Trigonal W4RuCN4 from first principles

W4RuCN4 was derived from W4MoCN4 (P3m1; itself made from WN by substitution) by replacing Mo by Ru.

The geometry is from PBE (Quantum ESPRESSO, 50 Ry cutoff) under symmetry constraints. Values from the machine-learned potential MACE-MPA-0 follow a separate relaxation.

Computing times, on virtual CPUs of a shared server
Method | k-points | One run
PBE (Quantum ESPRESSO) | 13×13×2 | 3.2 min on 8 CPUs
r2SCAN+rVV10 (VASP) | 13×13×2 | not given
MACE-MPA-0 | n/a | under 1 s on 1 CPU
One run is the wall time to compute the 10-atom cell from scratch, at fixed geometry with those k-points, plus any analysis of its bands, orbitals and charges, which differs between methods.

A machine-learned potential finds that this structure, once disturbed, distorts and gains at least 106 meV per atom. The density of states is a broadened average over interpolated bands, and can be 20% or more from the value at the Fermi level itself. The formation energy's elemental references include diamond-cubic C.

The crystal is trigonal (P3m1). Its primitive cell in POSCAR format:
W4RuCN4
1.0
0 -2.5019 1.4444
0 2.5019 1.4444
-14.5191 0 0
C N Ru W
1 4 1 4
Direct
0.6667 0.3333 0.7966
0.6667 0.3333 0.9868
0.6667 0.3333 0.2198
0.6667 0.3333 0.4049
0.6667 0.3333 0.5997
0 0 0.0875
0 0 0.3042
0 0 0.5025
0 0 0.7011
0 0 0.8968

Property | Method and value
Formation energy (eV/atom) | PBE gives −0.017, MACE-MPA-0 gives −0.063
Volume per atom (Å³) | PBE gives 10.49, MACE-MPA-0 gives 10.14
Density of states at E_F (states/eV per atom) | PBE gives 0.49

It has no band gap in PBE, and the states at the Fermi level are mainly W d and Ru d. The hybrid HSEsol in the program VASP has no result, as it failed a test of convergence.

At 0 K, MACE-MPA-0 finds it unstable, with imaginary vibration at the zone centre (down to 38i cm⁻¹).